Monoclinic LaInSe2 from first principles

This crystal was derived from LaGaSe2 (P21) by replacing Ga by In.

Method
We optimised the atoms and lattice with plane-wave r2SCAN in our DFT code, keeping the symmetry. For comparison we relaxed it with PBEsol (our DFT code), the machine-learned potential PET-MAD-S 1.6 and rMS-RPBEl (VASP).

Computing times, on virtual CPUs of a shared AMD EPYC server
Method | k-points | One run
r2SCAN (our DFT code) | 7×4×4 | 1.7 min on 1 CPU
r2SCAN (VASP) | 7×4×4 | not given
PBEsol (our DFT code) | 7×4×4 | 61 s on 1 CPU
r2SCAN+D3(BJ) (VASP) | 7×4×4 | not given
rMS-RPBEl (VASP) | 7×4×4 | not given
HSE06 (our DFT code) | 7×4×4 | 97 s on 4 CPUs
PBE0 (our DFT code) | 4×3×3 | 74 s on 2 CPUs
PET-MAD-S 1.6 | n/a | under 1 s on 1 CPU
One run is the wall time to compute the 8-atom cell from scratch, at fixed geometry with those k-points, plus any analysis of its bands, orbitals and charges, which differs between methods. Semilocal runs correct the energies, forces and stresses of PBE0 (our DFT code) for a coarse k-mesh, and a single run's time leaves them out.

To within 0.02 Å, the relaxed crystal has the higher symmetry Cmc21. In a test of crystals so near a higher symmetry, about one in twenty had stopped over 1 meV per atom short of its minimum. rMS-RPBEl is a regularised meta-GGA “made simple”, meant for molecules on metals. rMS-RPBEl typically makes a semiconductor's gap 0.8 eV too narrow.

Structure
Monoclinic, P21 (No. 4), with a = 4.130 Å, b = 7.246 Å, c = 7.636 Å, β = 105.7°
In 2a (0.140, 0.556, 0.280)
Se 2a (0.280, 0.328, 0.560), 2a (0.544, 0.302, 0.088)
La 2a (0.086, 0.996, 0.172)

Properties
Property | Method and value
Band gap (eV) | r2SCAN gives 0.54, PBEsol gives 0.13, rMS-RPBEl gives 0.27
Formation energy (eV/atom) | r2SCAN gives −1.563, PBEsol gives −1.349, PET-MAD-S 1.6 gives −1.535, rMS-RPBEl gives −1.311
Volume per atom (Å³) | r2SCAN gives 27.50, PBEsol gives 25.83, PET-MAD-S 1.6 gives 27.76, rMS-RPBEl gives 28.53
Bulk modulus (GPa) | PBEsol gives 50
Harmonic-mean electron mass (m_e) | r2SCAN gives 0.579
Harmonic-mean hole mass (m_e) | r2SCAN gives 0.36
Shear modulus (GPa) | PBEsol gives 35
Debye temperature from elasticity (K) | PBEsol gives 256

In r2SCAN the gap is direct. PBE0 typically makes a semiconductor's gap 0.5 eV too wide. The hybrid PBE0 in our DFT code disagrees on the band gap, giving 1.13 eV. LDA in the program GPAW has no result, as it didn't converge within the allowed steps.

Stability
At 0 K, r2SCAN finds no imaginary vibration at the zone centre, though PET-MAD-S 1.6 finds it unstable against strain.